Crystal record: Pt8Bi2Te (P4/mmm)

Pt8Bi2Te was built from Pt8In2Te (P4/mmm; itself made from Pd8In2Se by substitution) by replacing In by Bi.

Method
The geometry is from PBEsol (VASP, 450 eV cutoff) under symmetry constraints. Values from the machine-learned potential SevenNet-0 follow a separate relaxation.

Computing times, on virtual CPUs of a shared server
Method | k-points | One run
PBEsol (VASP) | 8×8×3 | 2.3 min on 2 CPUs
SevenNet-0 | n/a | under 1 s on 1 CPU
One run is the wall time to compute the 11-atom cell from scratch, at fixed geometry with those k-points, plus any analysis of its bands, orbitals and charges, which differs between methods.

The density of states is a broadened average over interpolated bands, and can be 20% or more from the value at the Fermi level itself.

Structure
Tetragonal, P4/mmm (No. 123), with a = 3.969 Å, c = 12.626 Å
Bi 2h (1/2, 1/2, 0.1846)
Te 1b (0, 0, 1/2)
Pt 2f (0, 1/2, 0), 4i (0, 1/2, 0.3506), 2g (0, 0, 0.1570)

Properties
Formation energy (eV/atom): PBEsol gives −0.026, SevenNet-0 gives −0.025
Volume per atom (Å³): PBEsol gives 18.08, SevenNet-0 gives 18.84
Density of states within 0.4 eV of E_F (states/eV per atom): PBEsol gives 0.43

It has no band gap in PBEsol, and the states at the Fermi level are mainly Pt d.

Stability
At 0 K, SevenNet-0 finds almost no stiffness against one strain.